Relaxed structures: AlIn3O6

Biaxial strain was applied to AlIn3O6 in the (11-20) plane. Positive strain is tensile. The atoms and the rest of the lattice relaxed, so that the only stress is the imposed one.

AlIn3O6 (R3), -0.8% biaxial strain in the (11-20) plane, relaxed in PBE (VASP):
10
Lattice="4.0908 -2.8138 2.7184 0.4079 -5.6224 0.0056 4.0879 -2.8086 -2.7085" pbc="T T T"
O 5.164 -6.463 -1.679
O 2.244 -5.579 -1.191
O 4.963 -3.504 -0.805
In 7.424 -9.731 0.009
Al 5.592 -7.316 0.01
In 3.077 -4.039 0.011
In 1.228 -1.598 0.005
O 3.801 -7.501 0.693
O 6.093 -5.757 1.016
O 3.347 -4.735 2.008

AlIn3O6 (R3), -1.6% biaxial strain in the (11-20) plane, relaxed in PBE (VASP):
10
Lattice="4.0595 -2.7938 2.7413 0.4046 -5.577 0.0115 4.0532 -2.7832 -2.7209" pbc="T T T"
O 5.121 -6.409 -1.679
O 2.224 -5.534 -1.198
O 4.923 -3.476 -0.805
In 7.365 -9.663 0.018
Al 5.548 -7.252 0.02
In 3.055 -4.018 0.023
In 1.221 -1.58 0.011
O 3.767 -7.436 0.707
O 6.041 -5.711 1.035
O 3.321 -4.693 2.028

AlIn3O6 (R3), -2.4% biaxial strain in the (11-20) plane, relaxed in PBE (VASP):
10
Lattice="4.0284 -2.7746 2.7655 0.4013 -5.5317 0.0186 4.0183 -2.7571 -2.7325" pbc="T T T"
O 5.077 -6.354 -1.677
O 2.203 -5.488 -1.205
O 4.883 -3.448 -0.803
In 7.306 -9.594 0.03
Al 5.504 -7.189 0.033
In 3.032 -3.997 0.036
In 1.214 -1.561 0.016
O 3.735 -7.37 0.722
O 5.989 -5.664 1.055
O 3.296 -4.651 2.049

AlIn3O6 (R3), -2.4% biaxial strain in the (11-20) plane, other dimensions held, relaxed in PBE (VASP):
10
Lattice="4.0234 -2.7658 2.6959 0.4013 -5.5317 0 4.0234 -2.7658 -2.6959" pbc="T T T"
O 5.081 -6.352 -1.669
O 2.204 -5.491 -1.199
O 4.884 -3.444 -0.812
In 7.313 -9.591 -0.009
Al 5.502 -7.195 0
In 3.036 -3.992 0.008
In 1.212 -1.571 0.006
O 3.736 -7.37 0.674
O 5.981 -5.662 1.006
O 3.291 -4.649 1.994
